Relaxed structures: WMoO6

In WMoO6, every W atom was replaced by Cr, Te or Re. Each began in the structure of WMoO6, and the atoms and the lattice relaxed within its symmetry.

CrMoO6 (P4/n), unstable to distortion according to a learned potential, relaxed in PBE (doubtful):
{"group": "P4/n", "origin": 2, "cell": {"a": 4.928, "c": 9.721}, "sites": [["Cr", "2c", 0.25, 0.25, 0.6913], ["Mo", "2c", 0.25, 0.25, 0.2117], ["O", "2c", 0.25, 0.25, 0.0382], ["O", "2c", 0.25, 0.25, 0.5297], ["O", "8g", 0.0513, 0.5661, 0.2616]]}

CrMoO6 (P4/n), unstable to distortion according to a learned potential, relaxed in r2SCAN (doubtful):
{"group": "P4/n", "origin": 2, "cell": {"a": 4.882, "c": 8.876}, "sites": [["Cr", "2c", 0.25, 0.25, 0.6901], ["Mo", "2c", 0.25, 0.25, 0.2088], ["O", "2c", 0.25, 0.25, 0.0198], ["O", "2c", 0.25, 0.25, 0.5142], ["O", "8g", 0.0557, 0.5719, 0.2604]]}

TeMoO6 (I4/m), unstable to distortion according to a learned potential, relaxed in PBE (doubtful):
{"group": "I4/m", "cell": {"a": 5.307, "c": 7.633}, "sites": [["Mo", "2b", 0, 0, 0.5], ["O", "4e", 0, 0, 0.2516], ["O", "8h", 0.1989, 0.7014, 0.5], ["Te", "2a", 0, 0, 0]]}

TeMoO6 (I4/m), unstable to distortion according to a learned potential, relaxed in r2SCAN:
{"group": "I4/m", "cell": {"a": 5.241, "c": 7.554}, "sites": [["Mo", "2b", 0, 0, 0.5], ["O", "4e", 0, 0, 0.2507], ["O", "8h", 0.1975, 0.6982, 0.5], ["Te", "2a", 0, 0, 0]]}

TeMoO6 (P4/n), held on the lattice of WMoO6, relaxed in PBE (doubtful):
{"group": "P4/n", "origin": 2, "cell": {"a": 5.262, "c": 8.241}, "sites": [["Mo", "2c", 0.25, 0.25, 0.2199], ["O", "2c", 0.25, 0.25, 0.01], ["O", "2c", 0.25, 0.25, 0.4906], ["O", "8g", 0.0479, 0.5501, 0.2457], ["Te", "2c", 0.25, 0.25, 0.7111]]}

TeMoO6 (P4/n), held on the lattice of WMoO6, relaxed in r2SCAN:
{"group": "P4/n", "origin": 2, "cell": {"a": 5.178, "c": 8.094}, "sites": [["Mo", "2c", 0.25, 0.25, 0.2184], ["O", "2c", 0.25, 0.25, 0.0044], ["O", "2c", 0.25, 0.25, 0.4913], ["O", "8g", 0.0521, 0.5554, 0.2442], ["Te", "2c", 0.25, 0.25, 0.7142]]}
